Relaxed structures: Cd5HgS3Se3

One point defect at a time was put into Cd5HgS3Se3: Se vacancy (next to 1 Cd and 3 Hg); Se vacancy (next to 3 Cd and 1 Hg); Cd-on-Hg antisite. The perfect cell has 48 atoms. Its lattice was held, and the atoms relaxed.

Cd5HgS3Se3 (P3m1), relaxed in HSE06:
{"group": "P3m1", "cell": {"a": 4.262, "c": 20.825}, "sites": [["Cd", "1b", "1/3", "2/3", 0.0014], ["Cd", "1b", "1/3", "2/3", 0.3342], ["Cd", "1c", "2/3", "1/3", 0.1609], ["Cd", "1c", "2/3", "1/3", 0.4938], ["Cd", "1c", "2/3", "1/3", 0.8419], ["Hg", "1b", "1/3", "2/3", 0.6669], ["S", "1b", "1/3", "2/3", 0.8787], ["S", "1c", "2/3", "1/3", 0.0384], ["S", "1c", "2/3", "1/3", 0.3712], ["Se", "1b", "1/3", "2/3", 0.2062], ["Se", "1b", "1/3", "2/3", 0.5389], ["Se", "1c", "2/3", "1/3", 0.7136]]}

Cd5HgS3Se3 (P3m1), relaxed in PBEsol:
{"group": "P3m1", "cell": {"a": 4.217, "c": 20.637}, "sites": [["Cd", "1b", "1/3", "2/3", 0.1606], ["Cd", "1b", "1/3", "2/3", 0.4932], ["Cd", "1b", "1/3", "2/3", 0.8425], ["Cd", "1c", "2/3", "1/3", 0.0016], ["Cd", "1c", "2/3", "1/3", 0.3342], ["Hg", "1c", "2/3", "1/3", 0.6667], ["S", "1b", "1/3", "2/3", 0.0383], ["S", "1b", "1/3", "2/3", 0.3708], ["S", "1c", "2/3", "1/3", 0.8789], ["Se", "1b", "1/3", "2/3", 0.7144], ["Se", "1c", "2/3", "1/3", 0.2062], ["Se", "1c", "2/3", "1/3", 0.5387]]}

A neutral Se vacancy (next to 1 Cd and 3 Hg) in Cd5HgS3Se3 (P3m1), 48-atom cell, relaxed in HSE06:
{"group": "P3m1", "cell": {"a": 8.523, "c": 20.825}, "sites": [["Cd", "1a", 0, 0, 0.1332], ["Cd", "1a", 0, 0, 0.5105], ["Cd", "1a", 0, 0, 0.8406], ["Cd", "1b", "1/3", "2/3", 0.0013], ["Cd", "1b", "1/3", "2/3", 0.6631], ["Cd", "3d", 0.0012, 0.5006, 0.8388], ["Cd", "3d", 0.0031, 0.5015, 0.5022], ["Cd", "3d", 0.005, 0.5025, 0.1667], ["Cd", "3d", 0.336, 0.168, 0.6652], ["Cd", "3d", 0.339, 0.1695, 0.9994], ["Hg", "1b", "1/3", "2/3", 0.3223], ["Hg", "3d", 0.2536, 0.1268, 0.3309], ["S", "1a", 0, 0, 0.6324], ["S", "1a", 0, 0, 0.9654], ["S", "1b", "1/3", "2/3", 0.124], ["S", "3d", 0.0015, 0.5008, 0.9622], ["S", "3d", 0.3379, 0.1689, 0.1234], ["S", "3d", 0.5004, 0.0008, 0.6267], ["Se", "1b", "1/3", "2/3", 0.4566], ["Se", "1b", "1/3", "2/3", 0.7926], ["Se", "3d", 0.3273, 0.1636, 0.4599], ["Se", "3d", 0.3329, 0.1665, 0.7946], ["Se", "3d", 0.5073, 0.0147, 0.2928]]}

A neutral Se vacancy (next to 1 Cd and 3 Hg) in Cd5HgS3Se3 (P3m1), 48-atom cell, relaxed in PBEsol:
{"group": "P3m1", "cell": {"a": 8.435, "c": 20.637}, "sites": [["Cd", "1a", 0, 0, 0.1343], ["Cd", "1a", 0, 0, 0.511], ["Cd", "1a", 0, 0, 0.841], ["Cd", "1b", "1/3", "2/3", 0.0017], ["Cd", "1b", "1/3", "2/3", 0.6627], ["Cd", "3d", 0.0013, 0.5007, 0.8393], ["Cd", "3d", 0.0036, 0.5018, 0.5018], ["Cd", "3d", 0.0052, 0.5026, 0.1673], ["Cd", "3d", 0.3364, 0.1682, 0.6651], ["Cd", "3d", 0.3385, 0.1692, 0], ["Hg", "1b", "1/3", "2/3", 0.3204], ["Hg", "3d", 0.2464, 0.1232, 0.3298], ["S", "1a", 0, 0, 0.6327], ["S", "1a", 0, 0, 0.9655], ["S", "1b", "1/3", "2/3", 0.1245], ["S", "3d", 0.0016, 0.5008, 0.9626], ["S", "3d", 0.3389, 0.1694, 0.1241], ["S", "3d", 0.5004, 0.0009, 0.6261], ["Se", "1b", "1/3", "2/3", 0.455], ["Se", "1b", "1/3", "2/3", 0.7921], ["Se", "3d", 0.3269, 0.1635, 0.4591], ["Se", "3d", 0.3331, 0.1665, 0.7943], ["Se", "3d", 0.5091, 0.0182, 0.2935]]}

A neutral Se vacancy (next to 1 Cd and 3 Hg) in Cd5HgS3Se3 (P3m1), 48-atom cell, relaxed in r2SCAN:
{"group": "P3m1", "cell": {"a": 8.513, "c": 20.808}, "sites": [["Cd", "1a", 0, 0, 0.1338], ["Cd", "1a", 0, 0, 0.5108], ["Cd", "1a", 0, 0, 0.841], ["Cd", "1b", "1/3", "2/3", 0.0018], ["Cd", "1b", "1/3", "2/3", 0.6626], ["Cd", "3d", 0.0014, 0.5007, 0.839], ["Cd", "3d", 0.0035, 0.5017, 0.5017], ["Cd", "3d", 0.0049, 0.5024, 0.1673], ["Cd", "3d", 0.3363, 0.1682, 0.6652], ["Cd", "3d", 0.339, 0.1695, 0.9997], ["Hg", "1b", "1/3", "2/3", 0.3204], ["Hg", "3d", 0.2461, 0.123, 0.33], ["S", "1a", 0, 0, 0.6327], ["S", "1a", 0, 0, 0.9658], ["S", "1b", "1/3", "2/3", 0.1245], ["S", "3d", 0.0017, 0.5009, 0.9625], ["S", "3d", 0.3384, 0.1692, 0.124], ["S", "3d", 0.5005, 0.001, 0.6263], ["Se", "1b", "1/3", "2/3", 0.4558], ["Se", "1b", "1/3", "2/3", 0.7922], ["Se", "3d", 0.3271, 0.1635, 0.4594], ["Se", "3d", 0.3329, 0.1665, 0.7946], ["Se", "3d", 0.5086, 0.0171, 0.2933]]}

A neutral Se vacancy (next to 3 Cd and 1 Hg) in Cd5HgS3Se3 (P3m1), 48-atom cell, relaxed in HSE06:
{"group": "P3m1", "cell": {"a": 8.523, "c": 20.825}, "sites": [["Cd", "1a", 0, 0, 0.6645], ["Cd", "1a", 0, 0, 0.9988], ["Cd", "1c", "2/3", "1/3", 0.1606], ["Cd", "1c", "2/3", "1/3", 0.5063], ["Cd", "1c", "2/3", "1/3", 0.8398], ["Cd", "3d", 0.0009, 0.5005, 0.001], ["Cd", "3d", 0.1644, 0.3287, 0.1629], ["Cd", "3d", 0.1669, 0.3338, 0.8391], ["Cd", "3d", 0.1844, 0.3687, 0.5035], ["Cd", "3d", 0.5001, 0.0003, 0.6647], ["Hg", "1a", 0, 0, 0.4135], ["Hg", "3d", 0.0262, 0.5131, 0.3091], ["S", "1a", 0, 0, 0.1205], ["S", "1c", "2/3", "1/3", 0.6284], ["S", "1c", "2/3", "1/3", 0.9621], ["S", "3d", 0.0027, 0.5014, 0.1234], ["S", "3d", 0.1661, 0.3322, 0.6247], ["S", "3d", 0.167, 0.334, 0.9611], ["Se", "1a", 0, 0, 0.7919], ["Se", "1c", "2/3", "1/3", 0.2872], ["Se", "3d", 0.1469, 0.2937, 0.2917], ["Se", "3d", 0.5, 0.0001, 0.7923], ["Se", "3d", 0.5039, 0.0078, 0.4536]]}

A neutral Se vacancy (next to 3 Cd and 1 Hg) in Cd5HgS3Se3 (P3m1), 48-atom cell, relaxed in PBEsol:
{"group": "P3m1", "cell": {"a": 8.435, "c": 20.637}, "sites": [["Cd", "1a", 0, 0, 0.6641], ["Cd", "1a", 0, 0, 0.9991], ["Cd", "1c", "2/3", "1/3", 0.1611], ["Cd", "1c", "2/3", "1/3", 0.5061], ["Cd", "1c", "2/3", "1/3", 0.8399], ["Cd", "3d", 0.0012, 0.5006, 0.6633], ["Cd", "3d", 0.0012, 0.5006, 0.0017], ["Cd", "3d", 0.1641, 0.3283, 0.1645], ["Cd", "3d", 0.1672, 0.3344, 0.8392], ["Cd", "3d", 0.1807, 0.3614, 0.501], ["Hg", "1a", 0, 0, 0.4137], ["Hg", "3d", 0.027, 0.5135, 0.3109], ["S", "1a", 0, 0, 0.1213], ["S", "1c", "2/3", "1/3", 0.6278], ["S", "1c", "2/3", "1/3", 0.9626], ["S", "3d", 0.0036, 0.5018, 0.1246], ["S", "3d", 0.1657, 0.3314, 0.623], ["S", "3d", 0.1671, 0.3342, 0.9614], ["Se", "1a", 0, 0, 0.7917], ["Se", "1c", "2/3", "1/3", 0.2876], ["Se", "3d", 0.1436, 0.2872, 0.2938], ["Se", "3d", 0.5001, 0.0001, 0.7914], ["Se", "3d", 0.5045, 0.0089, 0.4516]]}

A neutral Se vacancy (next to 3 Cd and 1 Hg) in Cd5HgS3Se3 (P3m1), 48-atom cell, relaxed in r2SCAN:
{"group": "P3m1", "cell": {"a": 8.513, "c": 20.808}, "sites": [["Cd", "1a", 0, 0, 0.6646], ["Cd", "1a", 0, 0, 0.9986], ["Cd", "1c", "2/3", "1/3", 0.1614], ["Cd", "1c", "2/3", "1/3", 0.5059], ["Cd", "1c", "2/3", "1/3", 0.8398], ["Cd", "3d", 0.0002, 0.5001, 0.6641], ["Cd", "3d", 0.001, 0.5005, 0.0014], ["Cd", "3d", 0.1641, 0.3282, 0.1636], ["Cd", "3d", 0.1672, 0.3343, 0.8391], ["Cd", "3d", 0.1834, 0.3668, 0.5025], ["Hg", "1a", 0, 0, 0.4182], ["Hg", "3d", 0.0294, 0.5147, 0.3081], ["S", "1a", 0, 0, 0.1205], ["S", "1c", "2/3", "1/3", 0.628], ["S", "1c", "2/3", "1/3", 0.9624], ["S", "3d", 0.0031, 0.5016, 0.124], ["S", "3d", 0.1658, 0.3317, 0.6241], ["S", "3d", 0.1671, 0.3343, 0.9612], ["Se", "1a", 0, 0, 0.792], ["Se", "1c", "2/3", "1/3", 0.2878], ["Se", "3d", 0.1448, 0.2896, 0.2925], ["Se", "3d", 0.5001, 0.0002, 0.7919], ["Se", "3d", 0.504, 0.008, 0.4527]]}

A neutral Cd-on-Hg antisite in Cd5HgS3Se3 (P3m1), 48-atom cell, relaxed in HSE06:
{"group": "P3m1", "cell": {"a": 8.523, "c": 20.825}, "sites": [["Cd", "1a", 0, 0, 0.3332], ["Cd", "1a", 0, 0, 0.6658], ["Cd", "1a", 0, 0, 0.9987], ["Cd", "1c", "2/3", "1/3", 0.1581], ["Cd", "1c", "2/3", "1/3", 0.506], ["Cd", "1c", "2/3", "1/3", 0.8391], ["Cd", "3d", 0.0001, 0.5, 0.9987], ["Cd", "3d", 0.1665, 0.333, 0.5062], ["Cd", "3d", 0.1667, 0.3334, 0.8391], ["Cd", "3d", 0.1667, 0.3334, 0.1583], ["Cd", "3d", 0.5, 0, 0.6657], ["Hg", "3d", 0.0006, 0.5003, 0.3328], ["S", "1a", 0, 0, 0.1214], ["S", "1c", "2/3", "1/3", 0.6287], ["S", "1c", "2/3", "1/3", 0.9617], ["S", "3d", 0.0001, 0.5, 0.1214], ["S", "3d", 0.1666, 0.3333, 0.6288], ["S", "3d", 0.1667, 0.3333, 0.9617], ["Se", "1a", 0, 0, 0.4607], ["Se", "1a", 0, 0, 0.7939], ["Se", "1c", "2/3", "1/3", 0.2864], ["Se", "3d", 0.0002, 0.5001, 0.461], ["Se", "3d", 0.1658, 0.3317, 0.2865], ["Se", "3d", 0.5, 0, 0.7938]]}

A neutral Cd-on-Hg antisite in Cd5HgS3Se3 (P3m1), 48-atom cell, relaxed in PBEsol:
{"group": "P3m1", "cell": {"a": 8.435, "c": 20.637}, "sites": [["Cd", "1a", 0, 0, 0.3334], ["Cd", "1a", 0, 0, 0.6659], ["Cd", "1a", 0, 0, 0.9984], ["Cd", "1c", "2/3", "1/3", 0.1576], ["Cd", "1c", "2/3", "1/3", 0.5066], ["Cd", "1c", "2/3", "1/3", 0.8395], ["Cd", "3d", 0.0001, 0.5, 0.9985], ["Cd", "3d", 0.1664, 0.3329, 0.5067], ["Cd", "3d", 0.1667, 0.3333, 0.1578], ["Cd", "3d", 0.1667, 0.3335, 0.8394], ["Cd", "3d", 0.5, 0, 0.6657], ["Hg", "3d", 0.0006, 0.5003, 0.333], ["S", "1a", 0, 0, 0.1211], ["S", "1c", "2/3", "1/3", 0.6291], ["S", "1c", "2/3", "1/3", 0.9619], ["S", "3d", 0.0002, 0.5001, 0.1213], ["S", "3d", 0.1666, 0.3332, 0.6291], ["S", "3d", 0.1667, 0.3334, 0.9618], ["Se", "1a", 0, 0, 0.4606], ["Se", "1a", 0, 0, 0.7939], ["Se", "1c", "2/3", "1/3", 0.2857], ["Se", "3d", 0.0002, 0.5001, 0.4612], ["Se", "3d", 0.1655, 0.331, 0.2859], ["Se", "3d", 0.5, 0.0001, 0.7937]]}

A neutral Cd-on-Hg antisite in Cd5HgS3Se3 (P3m1), 48-atom cell, relaxed in r2SCAN:
{"group": "P3m1", "cell": {"a": 8.513, "c": 20.808}, "sites": [["Cd", "1a", 0, 0, 0.3333], ["Cd", "1a", 0, 0, 0.666], ["Cd", "1a", 0, 0, 0.9984], ["Cd", "1c", "2/3", "1/3", 0.1577], ["Cd", "1c", "2/3", "1/3", 0.5063], ["Cd", "1c", "2/3", "1/3", 0.8392], ["Cd", "3d", 0.0001, 0.5, 0.9985], ["Cd", "3d", 0.1664, 0.3328, 0.5065], ["Cd", "3d", 0.1667, 0.3334, 0.1579], ["Cd", "3d", 0.1667, 0.3335, 0.8392], ["Cd", "3d", 0.5, 0, 0.6658], ["Hg", "3d", 0.0007, 0.5003, 0.3331], ["S", "1a", 0, 0, 0.1212], ["S", "1c", "2/3", "1/3", 0.629], ["S", "1c", "2/3", "1/3", 0.9618], ["S", "3d", 0.0002, 0.5001, 0.1213], ["S", "3d", 0.1666, 0.3332, 0.629], ["S", "3d", 0.1667, 0.3334, 0.9617], ["Se", "1a", 0, 0, 0.4607], ["Se", "1a", 0, 0, 0.7939], ["Se", "1c", "2/3", "1/3", 0.2858], ["Se", "3d", 0.0002, 0.5001, 0.4614], ["Se", "3d", 0.1655, 0.331, 0.2861], ["Se", "3d", 0.5, 0.0001, 0.7938]]}
